Relaxed structures: Ga5AlN3As3

In Ga5AlN3As3, a fraction x of the Ga atoms was replaced by In. Every composition used one cell of 12 atoms with 5 of these sites, and the atoms and the lattice relaxed.

Ga5AlN3As3 (P31m), relaxed in PBEsol (VASP):
{"group": "P31m", "cell": {"a": 6.156, "c": 6.018}, "sites": [["Al", "1a", 0, 0, 0.4474], ["As", "1a", 0, 0, 0.8589], ["As", "2b", "1/3", "2/3", 0.8696], ["Ga", "2b", "1/3", "2/3", 0.4595], ["Ga", "3c", 0, 0.3297, 0.052], ["N", "3c", 0, 0.322, 0.3764]]}

Ga5AlN3As3 (P31m), relaxed in BEEF-vdW (VASP):
{"group": "P31m", "cell": {"a": 6.277, "c": 6.118}, "sites": [["Al", "1a", 0, 0, 0.4482], ["As", "1a", 0, 0, 0.8568], ["As", "2b", "1/3", "2/3", 0.8727], ["Ga", "2b", "1/3", "2/3", 0.4617], ["Ga", "3c", 0, 0.3276, 0.0507], ["N", "3c", 0, 0.3165, 0.3747]]}

InGa4AlN3As3 (P3), relaxed in PBEsol (VASP):
{"group": "P3", "cell": {"a": 6.247, "c": 6.066}, "sites": [["Al", "1a", 0, 0, 0.4444], ["As", "1a", 0, 0, 0.8538], ["As", "1b", "1/3", "2/3", 0.9029], ["As", "1c", "2/3", "1/3", 0.8616], ["Ga", "1c", "2/3", "1/3", 0.4549], ["Ga", "3d", 0.3307, 0.0139, 0.0512], ["In", "1b", "1/3", "2/3", 0.4637], ["N", "3d", 0.3258, 0.034, 0.3718]]}

InGa4AlN3As3 (P3), relaxed in BEEF-vdW (VASP):
{"group": "P3", "cell": {"a": 6.369, "c": 6.165}, "sites": [["Al", "1a", 0, 0, 0.4448], ["As", "1a", 0, 0, 0.8522], ["As", "1b", "1/3", "2/3", 0.9072], ["As", "1c", "2/3", "1/3", 0.8635], ["Ga", "1c", "2/3", "1/3", 0.4559], ["Ga", "3d", 0.3293, 0.0145, 0.05], ["In", "1b", "1/3", "2/3", 0.466], ["N", "3d", 0.3221, 0.0362, 0.3702]]}

In3Ga2AlN3As3 (Cm), relaxed in PBEsol (VASP):
{"group": "Cm", "cell": {"a": 6.416, "b": 11.147, "c": 6.232, "beta": 90.24}, "sites": [["Al", "2a", 0.4993, 0.5, 0.4436], ["As", "2a", 0.473, 0.5, 0.8431], ["As", "4b", 0.0114, 0.3216, 0.8868], ["Ga", "4b", 0.3409, 0.3414, 0.0548], ["In", "2a", 0.3187, 0, 0.038], ["In", "4b", 0.001, 0.3331, 0.4614], ["N", "2a", 0.2999, 0, 0.3879], ["N", "4b", 0.3512, 0.3507, 0.3656]]}

In3Ga2AlN3As3 (Cm), relaxed in BEEF-vdW (VASP):
{"group": "Cm", "cell": {"a": 6.548, "b": 11.373, "c": 6.34, "beta": 90.23}, "sites": [["Al", "2a", 0.4986, 0.5, 0.4435], ["As", "2a", 0.4743, 0.5, 0.8417], ["As", "4b", 0.0116, 0.3219, 0.8899], ["Ga", "4b", 0.342, 0.3422, 0.0532], ["In", "2a", 0.3177, 0, 0.0379], ["In", "4b", 0.0004, 0.3331, 0.4631], ["N", "2a", 0.295, 0, 0.387], ["N", "4b", 0.3532, 0.3531, 0.3637]]}

In4GaAlN3As3 (Cm), relaxed in PBEsol (VASP):
{"group": "Cm", "cell": {"a": 6.496, "b": 11.212, "c": 6.38, "beta": 90.28}, "sites": [["Al", "2a", 0.4992, 0.5, 0.4451], ["As", "2a", 0.4746, 0.5, 0.8356], ["As", "4b", 0.0104, 0.3446, 0.8788], ["Ga", "2a", 0.1839, 0.5, 0.06], ["In", "4b", 0.0009, 0.3335, 0.4621], ["In", "4b", 0.1585, 0.1591, 0.0464], ["N", "2a", 0.2039, 0.5, 0.3624], ["N", "4b", 0.1494, 0.1491, 0.3861]]}

In4GaAlN3As3 (Cm), relaxed in BEEF-vdW (VASP):
{"group": "Cm", "cell": {"a": 6.638, "b": 11.461, "c": 6.49, "beta": 90.27}, "sites": [["Al", "2a", 0.4983, 0.5, 0.4447], ["As", "2a", 0.4762, 0.5, 0.8343], ["As", "4b", 0.0108, 0.3443, 0.8823], ["Ga", "2a", 0.1865, 0.5, 0.0579], ["In", "4b", 0.1582, 0.1583, 0.0456], ["In", "4b", 0.4998, 0.1667, 0.464], ["N", "2a", 0.2088, 0.5, 0.3601], ["N", "4b", 0.1463, 0.1466, 0.3847]]}

In5AlN3As3 (P31m), relaxed in PBEsol (VASP):
{"group": "P31m", "cell": {"a": 6.519, "c": 6.566}, "sites": [["Al", "1a", 0, 0, 0.4466], ["As", "1a", 0, 0, 0.8282], ["As", "2b", "1/3", "2/3", 0.8693], ["In", "2b", "1/3", "2/3", 0.4629], ["In", "3c", 0, 0.3171, 0.0541], ["N", "3c", 0, 0.2968, 0.3829]]}

In5AlN3As3 (P31m), relaxed in BEEF-vdW (VASP):
{"group": "P31m", "cell": {"a": 6.672, "c": 6.676}, "sites": [["Al", "1a", 0, 0, 0.4459], ["As", "1a", 0, 0, 0.8269], ["As", "2b", "1/3", "2/3", 0.8729], ["In", "2b", "1/3", "2/3", 0.4647], ["In", "3c", 0, 0.3152, 0.0527], ["N", "3c", 0, 0.2913, 0.3813]]}
